Relaxed structures: HoTiGe

Films of HoTiGe with (100) faces were cut to different thicknesses. Each has the bulk's composition, and bare surfaces. The in-plane lattice was held at the bulk's, and all atoms relaxed.

The (100) surface of HoTiGe (P4/nmm), 4.0 Å film, spin-polarized, relaxed in PBEsol:
6
Lattice="4.0168 0 0 0 7.6026 0 0 0 15.0086" pbc="T T F"
Ho 0 4.91 6.383
Ti 2.008 0.187 6.583
Ge 0 1.848 6.77
Ge 2.008 5.755 8.238
Ti 0 7.416 8.425
Ho 2.008 2.692 8.626

The (100) surface of HoTiGe (P4/nmm), 4.0 Å film, spin-polarized, relaxed in r2SCAN:
6
Lattice="4.0228 0 0 0 7.705 0 0 0 15.0086" pbc="T T F"
Ho 0 4.955 6.382
Ti 2.011 0.227 6.587
Ge 0 1.914 6.803
Ge 2.011 5.791 8.206
Ti 0 7.478 8.421
Ho 2.011 2.75 8.627
